Relaxed structures: VNbAs2Cl2

In VNbAs2Cl2, one Nb atom in 4 was replaced by Ru, Ta or Re. All runs used one cell of 24 atoms, in which the atoms and the lattice relaxed.

Ru substituting for Nb in VNbAs2Cl2 (P2/m), 1 in 4, spin-polarized, relaxed in PBEsol:
{"group": "P2/m", "cell": {"a": 7.6, "b": 6.27, "c": 9.282, "beta": 90.61}, "sites": [["As", "4o", 0.09, 0.2525, 0.7905], ["As", "4o", 0.4229, 0.2584, 0.7036], ["Cl", "2m", 0.1825, 0, 0.4378], ["Cl", "2m", 0.3179, 0, 0.0499], ["Cl", "2n", 0.2085, 0.5, 0.4092], ["Cl", "2n", 0.3097, 0.5, 0.0755], ["Nb", "1a", 0, 0, 0], ["Nb", "1b", 0, 0.5, 0], ["Nb", "1g", 0.5, 0, 0.5], ["Ru", "1h", 0.5, 0.5, 0.5], ["V", "4o", 0.2364, 0.2099, 0.2389]]}
